Relaxed structures: Hf3TiSe6Te2

One point defect at a time was put into Hf3TiSe6Te2: Se vacancy (next to 2 Hf and 1 Ti); Te vacancy; Ti-on-Te antisite. The perfect cell has 24 atoms. Its lattice was held, and the atoms relaxed.

Hf3TiSe6Te2 (P2/m), relaxed in r2SCAN+D3(BJ):
{"group": "P2/m", "cell": {"a": 6.503, "b": 3.742, "c": 12.705, "beta": 90.31}, "sites": [["Hf", "1a", 0, 0, 0], ["Hf", "1c", 0, 0, 0.5], ["Hf", "1h", 0.5, 0.5, 0.5], ["Se", "2m", 0.331, 0, 0.3787], ["Se", "2m", 0.3413, 0, 0.8837], ["Se", "2n", 0.1777, 0.5, 0.1196], ["Te", "2n", 0.1679, 0.5, 0.6465], ["Ti", "1e", 0.5, 0.5, 0]]}

Hf3TiSe6Te2 (P2/m), relaxed in rVV10:
{"group": "P2/m", "cell": {"a": 6.57, "b": 3.779, "c": 12.728, "beta": 90.27}, "sites": [["Hf", "1a", 0, 0, 0], ["Hf", "1c", 0, 0, 0.5], ["Hf", "1h", 0.5, 0.5, 0.5], ["Se", "2m", 0.3311, 0, 0.3762], ["Se", "2m", 0.3417, 0, 0.8814], ["Se", "2n", 0.1778, 0.5, 0.122], ["Te", "2n", 0.1678, 0.5, 0.649], ["Ti", "1e", 0.5, 0.5, 0]]}

A neutral Se vacancy (next to 2 Hf and 1 Ti) in Hf3TiSe6Te2 (P2/m), 24-atom cell, relaxed in r2SCAN+D3(BJ):
23
Lattice="0 -7.4838 0 6.5026 -3.7419 0.0175 0.034 3.7419 12.7046" pbc="T T T"
Hf 6.219 -11.005 0.145
Ti 3.504 -9.355 0.06
Hf 6.219 -7.704 0.145
Se 2.073 -7.587 1.255
Se 2.073 -3.638 1.255
Se 5.277 -5.613 1.435
Se 5.274 -9.355 1.892
Te 1.224 -5.613 4.499
Te 1.213 -1.871 4.499
Se 4.458 -7.485 4.843
Se 4.458 -3.741 4.843
Hf 3.363 -5.613 6.381
Hf 0.119 -3.737 6.351
Hf 3.372 -1.871 6.385
Hf 0.119 -0.005 6.351
Se 2.268 -3.744 7.913
Se 2.268 0.002 7.913
Te 5.533 -5.613 8.222
Te 5.548 -1.871 8.239
Se 4.245 -3.729 11.186
Se 1.015 -1.871 11.185
Se 4.245 -0.013 11.186
Ti 3.135 -1.871 12.622

A neutral Se vacancy (next to 2 Hf and 1 Ti) in Hf3TiSe6Te2 (P2/m), 24-atom cell, relaxed in rVV10:
23
Lattice="0 -7.558 0 6.5704 -3.779 0.0152 0.0298 3.779 12.728" pbc="T T T"
Ti 3.468 -9.447 0.046
Hf 6.349 -7.707 0.121
Hf 6.349 -3.63 0.121
Se 2.119 -7.646 1.342
Se 2.119 -3.691 1.342
Se 5.334 -5.668 1.508
Se 5.345 -9.447 1.792
Te 1.218 -5.668 4.467
Te 1.205 -1.889 4.475
Se 4.487 -7.565 4.808
Se 4.487 -3.771 4.808
Hf 3.376 -5.668 6.381
Hf 0.099 -3.773 6.36
Hf 3.392 -1.889 6.397
Hf 0.099 -0.006 6.36
Se 2.276 -3.786 7.953
Se 2.276 0.007 7.953
Te 5.573 -5.668 8.262
Te 5.59 -1.889 8.288
Se 4.293 -3.78 11.19
Se 1.038 -1.889 11.185
Se 4.293 0.001 11.19
Ti 3.191 -1.889 12.666

A neutral Te vacancy in Hf3TiSe6Te2 (P2/m), 24-atom cell, relaxed in r2SCAN+D3(BJ):
23
Lattice="0 -7.4838 0 6.5026 -3.7419 0.0175 0.034 3.7419 12.7046" pbc="T T T"
Hf 0.017 -7.482 0.009
Hf 0.017 -3.744 0.009
Ti 3.252 -1.871 0.044
Se 5.376 -9.355 1.55
Se 2.228 -7.474 1.499
Se 5.357 -5.613 1.533
Se 2.228 -3.752 1.499
Te 1.077 -1.871 4.508
Se 4.368 -7.469 4.815
Se 4.368 -3.757 4.815
Hf 6.519 -7.546 6.372
Hf 3.229 -5.613 6.36
Hf 6.519 -3.68 6.372
Hf 3.248 -1.871 6.362
Se 2.166 -3.737 7.881
Se 2.166 -0.004 7.881
Te 5.417 -5.613 8.18
Te 5.403 -1.871 8.244
Se 4.322 -3.749 11.247
Se 1.189 -1.871 11.181
Se 4.322 0.007 11.247
Se 1.202 1.871 11.196
Ti 3.31 -1.871 12.694

A neutral Te vacancy in Hf3TiSe6Te2 (P2/m), 24-atom cell, relaxed in rVV10:
23
Lattice="0 -7.558 0 6.5704 -3.779 0.0152 0.0298 3.779 12.728" pbc="T T T"
Hf 0.016 -7.546 0.012
Hf 0.016 -3.791 0.012
Ti 3.247 -1.889 0.075
Se 2.252 -7.55 1.534
Se 2.252 -3.787 1.534
Se 5.442 -9.447 1.588
Se 5.403 -5.668 1.563
Te 1.085 -1.889 4.481
Se 4.411 -7.544 4.784
Se 4.411 -3.793 4.784
Hf 6.58 -7.615 6.378
Hf 3.277 -5.668 6.368
Hf 6.58 -3.722 6.378
Hf 3.279 -1.889 6.356
Se 2.184 -3.781 7.916
Se 2.184 0.002 7.916
Te 5.475 -5.668 8.217
Te 5.459 -1.889 8.283
Se 4.362 -3.782 11.239
Se 1.187 -1.889 11.169
Se 4.362 0.003 11.239
Se 1.222 1.889 11.194
Ti 3.375 -1.889 12.701

A neutral Ti-on-Te antisite in Hf3TiSe6Te2 (P2/m), 24-atom cell, relaxed in r2SCAN+D3(BJ):
24
Lattice="0 -7.4838 0 6.5026 -3.7419 0.0175 0.034 3.7419 12.7046" pbc="T T T"
Hf 0.027 -3.72 0.132
Hf 0.027 -0.021 0.132
Ti 3.297 -5.613 0.19
Ti 3.34 -1.871 0.268
Se 2.267 -7.488 1.741
Se 5.405 -5.613 1.706
Se 2.267 -3.738 1.741
Se 5.442 -9.355 1.819
Ti 1.17 -5.613 2.856
Te 1.04 -1.871 4.468
Se 4.307 -7.489 4.747
Se 4.307 -3.736 4.747
Hf 6.462 -7.524 6.3
Hf 3.181 -5.613 6.273
Hf 6.462 -3.702 6.3
Hf 3.221 -1.871 6.322
Se 2.109 -3.76 7.811
Se 2.109 0.018 7.811
Te 5.367 -5.613 8.112
Te 5.376 -1.871 8.186
Se 4.353 -3.762 11.427
Se 1.224 -1.871 11.365
Se 4.353 0.02 11.427
Se 1.259 1.871 11.376

A neutral Ti-on-Te antisite in Hf3TiSe6Te2 (P2/m), 24-atom cell, relaxed in rVV10:
24
Lattice="0 -7.558 0 6.5704 -3.779 0.0152 0.0298 3.779 12.728" pbc="T T T"
Hf 0.025 -3.757 0.105
Hf 0.025 -0.022 0.105
Ti 3.331 -5.668 0.161
Ti 3.371 -1.889 0.234
Se 5.46 -5.668 1.707
Se 5.496 -9.447 1.832
Se 2.291 -7.561 1.751
Se 2.291 -3.776 1.751
Ti 1.181 -5.668 2.899
Te 1.049 -1.889 4.474
Se 4.349 -7.565 4.747
Se 4.349 -3.772 4.747
Hf 6.532 -7.61 6.328
Hf 3.209 -5.668 6.303
Hf 6.532 -3.727 6.328
Hf 3.256 -1.889 6.358
Se 2.13 -3.798 7.882
Se 2.13 0.019 7.882
Te 5.425 -5.668 8.164
Te 5.43 -1.889 8.261
Se 1.233 -1.889 11.33
Se 1.266 1.889 11.337
Se 4.391 -3.802 11.389
Se 4.391 0.023 11.389
